Crystal record: K2GdIn7 (Cmcm)

The starting structure is that of K2SrIn7 (Cmcm), with Sr replaced by Gd.

Method
VASP relaxed the atoms and the lattice in PBE+U, with PBE PAW potentials (K_sv, In_d, Gd), a 520 eV cutoff, Gaussian smearing of 0.1 eV, U = 6 eV on Gd f and 6×6×2 k-points along the computed cell's own vectors. The spins are collinear and spin–orbit coupling is left out, so no moment has an orbital part. An atom's moment is the part within a sphere round it, so the atoms' moments needn't add up to the cell's. In a test, a search of spin orders like the one below ended with antiparallel spins for three in four known antiferromagnets, and with parallel ones for seven in eight ferromagnets.

Computing times, on virtual CPUs of a shared server
Method | k-points | Work | Runs | Total CPU time
PBE+U (VASP) | 6×6×2 | 1 cell of 20 atoms, relaxed | 4 | 33 h
A total includes any relaxation, mostly from another method's geometry, and further runs for band edges, spin states, other properties or references, whose cells and meshes can differ.

The PBE+U formation energy is against the pure elements, each relaxed by the same method, and has no fitted corrections. In a test on known compounds, such values lay typically 0.05 eV per atom from measured enthalpies, and over 0.18 in one case of ten. It doesn't show whether the crystal is stable against other compounds.

Results
Property | Method and value
Net spin moment of the 20-atom cell | PBE+U gives 14.73 μB
Formation energy | PBE+U gives −0.203 eV/atom
Volume | PBE+U gives 29.98 Å³ per atom

In PBE+U the state given has parallel spins, and no gap or one of under 0.1 eV. Its spins started with sizes of 7 μB on Gd. The crystal was first relaxed from a start with parallel spins, and one other pattern of signs was then tried at that geometry. The first state is the one given. The other had antiparallel spins that cancel, and lay 4 meV per atom of Gd above it. So small a difference leaves the true order open. The relaxation kept the symmetry of the atoms and their starting spins. Any distortions of under 0.02 Å were then averaged out.

Structure
The crystal is orthorhombic (Cmcm). Its 20-atom cell in extended XYZ format, in Å:
20
Lattice="2.497 -5.9888 0 2.497 5.9888 0 0 0 20.0514" pbc="T T T"
K 2.497 -4.067 9.009
K 2.497 4.067 19.035
K 2.497 4.067 11.042
K 2.497 -4.067 1.016
In 2.497 4.519 7.285
In 2.497 -4.519 17.311
In 2.497 -4.519 12.766
In 2.497 4.519 2.741
In 2.497 -0.524 8.538
In 2.497 0.524 18.563
In 2.497 0.524 11.514
In 2.497 -0.524 1.488
In 2.497 5.364 15.039
In 2.497 -5.364 5.013
In 2.497 1.684 6.52
In 2.497 -1.684 16.546
In 2.497 -1.684 13.531
In 2.497 1.684 3.506
Gd 2.497 1.896 15.039
Gd 2.497 -1.896 5.013

Spin moments in μB, in the same order of atoms:
PBE+U: 0.00 0.00 0.00 0.00 −0.01 −0.01 −0.01 −0.01 −0.01 −0.01 −0.01 −0.01 −0.01 −0.01 0.00 0.00 0.00 0.00 6.99 6.99